Relaxed structures: Sn3Si6C

Films of Sn3Si6C with (010) faces were cut to different thicknesses. Each has the bulk's composition, and bare surfaces. Indices refer to the conventional cell of the ordered crystal (Imm2). The in-plane lattice was held at the bulk's, and all atoms relaxed.

Sn3Si6C (Imm2), relaxed in r2SCAN+D3(BJ):
{"group": "Imm2", "cell": {"a": 3.897, "b": 3.908, "c": 28.263}, "sites": [["C", "2a", 0, 0, 0.895], ["Si", "2a", 0, 0, 0.4959], ["Si", "2a", 0, 0, 0.7032], ["Si", "2b", 0, 0.5, 0.1563], ["Si", "2b", 0, 0.5, 0.365], ["Si", "2b", 0, 0.5, 0.5411], ["Si", "2b", 0, 0.5, 0.7499], ["Sn", "2a", 0, 0, 0.0993], ["Sn", "2a", 0, 0, 0.307], ["Sn", "2b", 0, 0.5, 0.9373]]}

The (010) surface of Sn3Si6C (Imm2), 3.9 Å film, relaxed in r2SCAN:
20
Lattice="3.913 0 0 0 28.3745 0 0 0 14.9547" pbc="T T F"
Si 0 14.816 4.747
Si 0 12.57 5.423
C 1.956 12.215 5.765
Sn 1.956 15.714 6.277
Si 1.956 18.249 6.684
Si 0 19.323 7.118
Si 0 21.592 7.142
Sn 0 25.664 7.156
Si 0 14.088 7.28
Sn 1.956 23.11 7.428
Sn 0 8.922 7.527
Si 1.956 28.275 7.675
Si 1.956 5.136 7.836
Si 1.956 7.405 7.813
Sn 1.956 11.477 7.799
Si 0 4.062 8.27
Sn 0 1.526 8.678
C 0 26.403 9.189
Si 1.956 26.757 9.532
Si 1.956 0.629 10.208

The (010) surface of Sn3Si6C (Imm2), 3.9 Å film, relaxed in PBEsol:
20
Lattice="3.8915 0 0 0 28.3076 0 0 0 14.9547" pbc="T T F"
Si 0 14.797 4.875
Si 0 12.521 5.447
C 1.946 12.195 5.749
Sn 1.946 15.637 6.458
Si 1.946 18.195 6.794
Si 0 21.566 7.144
Sn 0 25.655 7.145
Si 0 19.289 7.257
Si 0 13.959 7.388
Sn 0 8.954 7.483
Sn 1.946 23.108 7.472
Si 1.946 28.112 7.567
Si 1.946 5.135 7.698
Si 1.946 7.413 7.811
Sn 1.946 11.502 7.81
Si 0 4.041 8.161
Sn 0 1.483 8.496
C 0 26.349 9.206
Si 1.946 26.675 9.507
Si 1.946 0.643 10.08

The (010) surface of Sn3Si6C (Imm2), 3.9 Å film, relaxed in r2SCAN+D3(BJ):
20
Lattice="3.8972 0 0 0 28.2624 0 0 0 14.9547" pbc="T T F"
Si 0 14.73 4.706
Si 0 12.5 5.439
C 1.949 12.149 5.791
Sn 1.949 15.651 6.229
Si 1.949 18.178 6.627
Si 0 19.238 7.102
Si 0 21.503 7.112
Sn 0 25.612 7.104
Si 0 14.055 7.267
Sn 1.949 23.022 7.399
Sn 0 8.89 7.556
Si 1.949 28.187 7.688
Si 1.949 7.372 7.843
Si 1.949 5.107 7.853
Sn 1.949 11.481 7.851
Si 0 4.047 8.327
Sn 0 1.52 8.726
C 0 26.281 9.164
Si 1.949 26.631 9.516
Si 1.949 0.598 10.249

The (010) surface of Sn3Si6C (Imm2), 5.9 Å film, relaxed in r2SCAN:
30
Lattice="3.913 0 0 0 28.3745 0 0 0 16.9095" pbc="T T F"
Si 1.956 0.633 6.142
Si 0 4.281 6.051
Si 0 14.661 6.14
Si 0 10.641 6.686
C 1.956 10.782 6.656
Sn 1.956 23.104 6.719
Sn 1.956 16.21 6.799
Si 1.956 5.314 6.934
Sn 0 27.461 6.852
Si 0 21.485 7.239
Si 1.956 1.067 8.455
Sn 0 3.187 8.455
Si 1.956 7.097 8.455
Sn 0 8.704 8.455
Sn 1.956 12.175 8.455
Si 0 14.193 8.455
Si 1.956 18.222 8.455
Si 0 19.514 8.455
Si 1.956 25.117 8.455
C 0 25.915 8.455
Si 0 21.485 9.671
Si 1.956 5.314 9.975
Sn 1.956 16.21 10.11
Sn 0 27.461 10.057
Si 0 10.641 10.223
Sn 1.956 23.104 10.191
C 1.956 10.782 10.253
Si 1.956 0.633 10.768
Si 0 14.661 10.769
Si 0 4.281 10.859

The (010) surface of Sn3Si6C (Imm2), 5.9 Å film, relaxed in PBEsol:
30
Lattice="3.8915 0 0 0 28.3076 0 0 0 16.9095" pbc="T T F"
Si 0 4.204 6.044
Si 1.946 0.725 6.131
Si 0 14.559 6.132
Si 0 10.632 6.695
C 1.946 10.753 6.657
Sn 1.946 16.128 6.83
Sn 1.946 23.095 6.751
Sn 0 27.447 6.857
Si 1.946 5.24 6.958
Si 0 21.453 7.23
Si 1.946 1.059 8.455
Sn 0 3.145 8.455
Si 1.946 7.052 8.455
Sn 0 8.688 8.455
Sn 1.946 12.14 8.455
Si 0 14.146 8.455
Si 1.946 18.17 8.455
Si 0 19.48 8.455
Si 1.946 25.137 8.455
C 0 25.896 8.455
Si 0 21.453 9.68
Si 1.946 5.24 9.951
Sn 1.946 16.128 10.079
Sn 0 27.447 10.053
Si 0 10.632 10.214
Sn 1.946 23.095 10.158
C 1.946 10.753 10.252
Si 1.946 0.725 10.778
Si 0 14.559 10.777
Si 0 4.204 10.865

The (010) surface of Sn3Si6C (Imm2), 5.9 Å film, relaxed in r2SCAN+D3(BJ):
30
Lattice="3.8972 0 0 0 28.2624 0 0 0 16.9095" pbc="T T F"
Si 0 4.244 6.043
Si 1.949 0.652 6.141
Si 0 14.581 6.14
Si 0 10.593 6.682
C 1.949 10.741 6.651
Sn 1.949 23.025 6.695
Sn 1.949 16.135 6.802
Si 1.949 5.31 6.886
Sn 0 27.365 6.853
Si 0 21.407 7.242
Si 1.949 1.074 8.455
Sn 0 3.166 8.455
Si 1.949 7.053 8.455
Sn 0 8.666 8.455
Sn 1.949 12.123 8.455
Si 0 14.125 8.455
Si 1.949 18.144 8.455
Si 0 19.437 8.455
Si 1.949 25.023 8.455
C 0 25.823 8.455
Si 0 21.407 9.667
Si 1.949 5.31 10.024
Sn 1.949 16.135 10.107
Sn 0 27.365 10.056
Si 0 10.593 10.228
Sn 1.949 23.025 10.215
C 1.949 10.741 10.258
Si 1.949 0.652 10.769
Si 0 14.581 10.769
Si 0 4.244 10.867
